Relaxed structures: Zn2SSe

In Zn2SSe, every Zn atom was replaced by Mg, Cd or Hg. Each began in the structure of Zn2SSe, and the atoms and the lattice relaxed within its symmetry.

Zn2SSe (P3m1), relaxed in PBEsol (Quantum ESPRESSO):
{"group": "P3m1", "cell": {"a": 3.879, "c": 19.058}, "sites": [["S", "1a", 0, 0, 0.6326], ["S", "1b", "1/3", "2/3", 0.9516], ["S", "1c", "2/3", "1/3", 0.7921], ["Se", "1a", 0, 0, 0.1175], ["Se", "1b", "1/3", "2/3", 0.291], ["Se", "1c", "2/3", "1/3", 0.4644], ["Zn", "1a", 0, 0, 0.511], ["Zn", "1a", 0, 0, 0.9893], ["Zn", "1b", "1/3", "2/3", 0.1636], ["Zn", "1b", "1/3", "2/3", 0.8297], ["Zn", "1c", "2/3", "1/3", 0.337], ["Zn", "1c", "2/3", "1/3", 0.6702]]}

Mg2SSe (P3m1), relaxed in PBEsol (Quantum ESPRESSO):
{"group": "P3m1", "cell": {"a": 4.099, "c": 20.017}, "sites": [["Mg", "1a", 0, 0, 0.5117], ["Mg", "1a", 0, 0, 0.9887], ["Mg", "1b", "1/3", "2/3", 0.1625], ["Mg", "1b", "1/3", "2/3", 0.8293], ["Mg", "1c", "2/3", "1/3", 0.3371], ["Mg", "1c", "2/3", "1/3", 0.6697], ["S", "1a", 0, 0, 0.6336], ["S", "1b", "1/3", "2/3", 0.9516], ["S", "1c", "2/3", "1/3", 0.7921], ["Se", "1a", 0, 0, 0.117], ["Se", "1b", "1/3", "2/3", 0.2911], ["Se", "1c", "2/3", "1/3", 0.4656]]}

Cd2SSe (P3m1), relaxed in PBEsol (Quantum ESPRESSO):
{"group": "P3m1", "cell": {"a": 4.215, "c": 20.667}, "sites": [["Cd", "1a", 0, 0, 0.5105], ["Cd", "1a", 0, 0, 0.9898], ["Cd", "1b", "1/3", "2/3", 0.1635], ["Cd", "1b", "1/3", "2/3", 0.8297], ["Cd", "1c", "2/3", "1/3", 0.3369], ["Cd", "1c", "2/3", "1/3", 0.6698], ["S", "1a", 0, 0, 0.6327], ["S", "1b", "1/3", "2/3", 0.9523], ["S", "1c", "2/3", "1/3", 0.7924], ["Se", "1a", 0, 0, 0.1175], ["Se", "1b", "1/3", "2/3", 0.2908], ["Se", "1c", "2/3", "1/3", 0.4642]]}

Hg2SSe (P3m1), relaxed in PBEsol (Quantum ESPRESSO):
{"group": "P3m1", "cell": {"a": 4.247, "c": 20.861}, "sites": [["Hg", "1a", 0, 0, 0.5107], ["Hg", "1a", 0, 0, 0.9894], ["Hg", "1b", "1/3", "2/3", 0.1637], ["Hg", "1b", "1/3", "2/3", 0.8296], ["Hg", "1c", "2/3", "1/3", 0.3372], ["Hg", "1c", "2/3", "1/3", 0.6699], ["S", "1a", 0, 0, 0.6326], ["S", "1b", "1/3", "2/3", 0.9525], ["S", "1c", "2/3", "1/3", 0.7926], ["Se", "1a", 0, 0, 0.1175], ["Se", "1b", "1/3", "2/3", 0.2905], ["Se", "1c", "2/3", "1/3", 0.4638]]}
